Relaxed structures: ZrRuSi

The crystal structure of ZrRuSi was changed from P-62m to P21/m, Pnma or Ima2. The composition was held, and the atoms and the lattice relaxed within each structure's symmetry.

ZrRuSi (P-62m), unstable to distortion according to a learned potential, relaxed in r2SCAN:
{"group": "P-62m", "cell": {"a": 6.679, "c": 3.696}, "sites": [["Ru", "3g", 0, 0.2439, 0.5], ["Si", "1a", 0, 0, 0], ["Si", "2d", "1/3", "2/3", 0.5], ["Zr", "3f", 0, 0.5854, 0]]}

ZrRuSi (P-62m), unstable to distortion according to a learned potential, relaxed in HSE06:
{"group": "P-62m", "cell": {"a": 6.666, "c": 3.664}, "sites": [["Ru", "3g", 0, 0.2437, 0.5], ["Si", "1a", 0, 0, 0], ["Si", "2d", "1/3", "2/3", 0.5], ["Zr", "3f", 0, 0.5861, 0]]}

ZrRuSi (P21/m), relaxed in r2SCAN:
{"group": "P2_1/m", "cell": {"a": 6.563, "b": 3.916, "c": 11.272, "beta": 90.07}, "sites": [["Ru", "2e", 0.0199, 0.75, 0.5898], ["Ru", "2e", 0.1583, 0.75, 0.9614], ["Ru", "2e", 0.3485, 0.25, 0.2935], ["Si", "2e", 0.2146, 0.25, 0.0757], ["Si", "2e", 0.2249, 0.75, 0.4056], ["Si", "2e", 0.2785, 0.75, 0.7507], ["Zr", "2e", 0.0018, 0.75, 0.2014], ["Zr", "2e", 0.3322, 0.25, 0.5776], ["Zr", "2e", 0.4902, 0.25, 0.8689]]}

ZrRuSi (P21/m), relaxed in PBEsol:
{"group": "P2_1/m", "cell": {"a": 6.545, "b": 3.856, "c": 11.247, "beta": 90.32}, "sites": [["Ru", "2e", 0.0159, 0.75, 0.5903], ["Ru", "2e", 0.1569, 0.75, 0.9606], ["Ru", "2e", 0.3498, 0.25, 0.2943], ["Si", "2e", 0.2172, 0.25, 0.0778], ["Si", "2e", 0.2271, 0.75, 0.4083], ["Si", "2e", 0.2768, 0.75, 0.7505], ["Zr", "2e", 0.0055, 0.75, 0.2035], ["Zr", "2e", 0.3369, 0.25, 0.5786], ["Zr", "2e", 0.4864, 0.25, 0.8716]]}

ZrRuSi (P21/m), relaxed in HSE06:
{"group": "P2_1/m", "cell": {"a": 6.523, "b": 3.92, "c": 11.225, "beta": 90.19}, "sites": [["Ru", "2e", 0.0242, 0.25, 0.4103], ["Ru", "2e", 0.1583, 0.25, 0.038], ["Ru", "2e", 0.3485, 0.75, 0.7071], ["Si", "2e", 0.2135, 0.75, 0.9259], ["Si", "2e", 0.2213, 0.25, 0.5965], ["Si", "2e", 0.2789, 0.25, 0.249], ["Zr", "2e", 0.0001, 0.25, 0.8008], ["Zr", "2e", 0.3258, 0.75, 0.4235], ["Zr", "2e", 0.494, 0.75, 0.1337]]}

ZrRuSi (Pnma), relaxed in HSE06:
{"group": "Pnma", "cell": {"a": 6.476, "b": 4.102, "c": 7.214}, "sites": [["Ru", "4c", 0.1578, 0.25, 0.4411], ["Si", "4c", 0.211, 0.75, 0.6136], ["Zr", "4c", 0.0037, 0.75, 0.1942]]}

ZrRuSi (Ima2), relaxed in r2SCAN:
{"group": "Ima2", "cell": {"a": 7.393, "b": 11.53, "c": 6.689}, "sites": [["Ru", "4a", 0, 0, 0.1627], ["Ru", "8c", 0.0248, 0.6229, 0.2956], ["Si", "4b", 0.25, 0.0222, 0.9118], ["Si", "8c", 0.0057, 0.6675, 0.9202], ["Zr", "4b", 0.25, 0.0027, 0.5003], ["Zr", "4b", 0.25, 0.2185, 0.1414], ["Zr", "4b", 0.25, 0.6981, 0.6196]]}

ZrRuSi (Ima2), relaxed in PBEsol:
{"group": "Ima2", "cell": {"a": 7.351, "b": 11.458, "c": 6.647}, "sites": [["Ru", "4a", 0, 0, 0.6625], ["Ru", "8c", 0.0246, 0.1228, 0.2957], ["Si", "4b", 0.25, 0.5222, 0.9121], ["Si", "8c", 0.0057, 0.1674, 0.9202], ["Zr", "4b", 0.25, 0.1982, 0.6198], ["Zr", "4b", 0.25, 0.5028, 0.5002], ["Zr", "4b", 0.25, 0.7183, 0.1411]]}

ZrRuSi (Ima2), relaxed in HSE06:
{"group": "Ima2", "cell": {"a": 7.335, "b": 11.494, "c": 6.675}, "sites": [["Ru", "4a", 0, 0, 0.1631], ["Ru", "8c", 0.0284, 0.6232, 0.2954], ["Si", "4b", 0.25, 0.0249, 0.909], ["Si", "8c", 0.0065, 0.6679, 0.9208], ["Zr", "4b", 0.25, 0.0032, 0.5003], ["Zr", "4b", 0.25, 0.2198, 0.1433], ["Zr", "4b", 0.25, 0.6965, 0.6193]]}
